GdGaO3 (C2/m)

The starting structure is that of Ga2O3 (C2/m), with half of the Ga replaced by Gd in one ordered arrangement.

Method
We optimised the atoms and lattice with plane-wave PBEsol, keeping the symmetry. For comparison we relaxed it with the machine-learned potential SevenNet-0.

Computing times, on virtual CPUs of a shared Intel Xeon (Granite Rapids) server
Method | k-points | One run
PBEsol | 7×5×7 | 84 s on 6 CPUs
r2SCAN+D3(BJ) | 7×5×7 | 1.7 min on 4 CPUs
SevenNet-0 | n/a | under 1 s on 1 CPU
One run is the wall time to compute the 10-atom cell from scratch, at fixed geometry with those k-points, plus any analysis of its bands, orbitals and charges, which differs between methods.

PBEsol: Without U the 4f levels lie too near the Fermi level. Bulk GdGaO3 was computed with parallel spins. At its relaxed geometry under PBEsol, the lower of two antiparallel starts ends within 15 meV per magnetic atom, so the true order is left open.

Structure
The crystal is monoclinic (C2/m). Its primitive cell in extended XYZ format, in Å:
10
Lattice="0 3.6558 0 -0.9306 0 5.7201 6.3917 -1.8279 0.5668" pbc="T T T"
O -0.096 1.828 4.177
O 5.557 0 2.11
O 3.667 1.828 2.495
O 1.794 0 3.792
O 1.088 0 0.929
O 4.373 1.828 5.358
Ga 5.283 1.828 1.481
Ga 0.178 0 4.806
Gd 4.075 0 3.926
Gd 1.386 1.828 2.361

Gd has 7 O at 2.28 to 2.37 Å; Ga has 5 O at 1.84 to 2.20 Å.

Properties
Property | PBEsol | SevenNet-0
Band gap (eV) | 2.46 | n/a
Formation energy (eV/atom) | −2.719 | −2.699
Spin moment per atom (μB) | 1.40 | n/a
Volume per atom (Å³) | 13.56 | 14.11
Bulk modulus (GPa) | 144 | 137
Harmonic-mean electron mass (m_e) | 0.423 | n/a

In PBEsol the valence edge is mainly O p and Gd f; the conduction edge is mainly Ga s, Gd s and O s.

Stability
At 0 K, PBEsol finds no imaginary vibration at the zone centre, though SevenNet-0 finds it unstable, with imaginary vibration in a supercell of 80 atoms (down to 35i cm⁻¹).